Relaxed structures: Fe2PtPd

Films of Fe2PtPd with (110) faces were cut to different thicknesses. Each has the bulk's composition, and bare surfaces. Indices refer to the conventional cell of the ordered crystal (Pmmm). On the tetragonal axes of the simpler crystal in which Pd and Pt aren't told apart, (110) is of the type {101}. The in-plane lattice was held at the bulk's, and all atoms relaxed.

Fe2PtPd (Pmmm), spin-polarized, relaxed in PBEsol (VASP):
{"group": "Pmmm", "cell": {"a": 2.673, "b": 3.716, "c": 5.351}, "sites": [["Fe", "2q", 0, 0, 0.2517], ["Pd", "1f", 0.5, 0.5, 0], ["Pt", "1h", 0.5, 0.5, 0.5]]}

The (110) surface of Fe2PtPd (Pmmm), 4.3 Å film, spin-polarized, relaxed in PBEsol (VASP):
8
Lattice="5.3506 0 0 0 4.5774 0 0 0 15.1701" pbc="T T F"
Pd 0 0.766 6.447
Pt 2.675 0.784 6.473
Fe 1.354 3.027 6.644
Fe 3.997 3.027 6.644
Fe 1.354 1.444 8.526
Fe 3.997 1.444 8.526
Pd 0 3.705 8.723
Pt 2.675 3.686 8.698

The (110) surface of Fe2PtPd (Pmmm), 6.5 Å film, spin-polarized, relaxed in PBEsol (VASP):
12
Lattice="5.3506 0 0 0 4.5774 0 0 0 17.3402" pbc="T T F"
Pd 0 0.791 6.492
Pt 2.675 0.801 6.539
Fe 1.368 3.027 6.561
Fe 3.982 3.027 6.561
Fe 1.325 1.455 8.67
Fe 4.026 1.455 8.67
Pd 0 3.743 8.67
Pt 2.675 3.743 8.67
Pd 0 2.118 10.849
Pt 2.675 2.108 10.801
Fe 1.368 4.46 10.779
Fe 3.982 4.46 10.779

The (110) surface of Fe2PtPd (Pmmm), 8.7 Å film, spin-polarized, relaxed in PBEsol (VASP):
16
Lattice="5.3506 0 0 0 4.5774 0 0 0 19.5103" pbc="T T F"
Pd 0 0.814 6.501
Pt 2.675 0.806 6.538
Fe 1.382 3.048 6.542
Fe 3.968 3.048 6.542
Pd 0 3.709 8.646
Fe 1.336 1.418 8.675
Fe 4.015 1.418 8.675
Pt 2.675 3.723 8.674
Pt 2.675 2.202 10.837
Fe 1.336 4.507 10.835
Fe 4.015 4.507 10.835
Pd 0 2.216 10.864
Pd 0 0.534 13.009
Pt 2.675 0.541 12.972
Fe 1.382 2.877 12.969
Fe 3.968 2.877 12.969
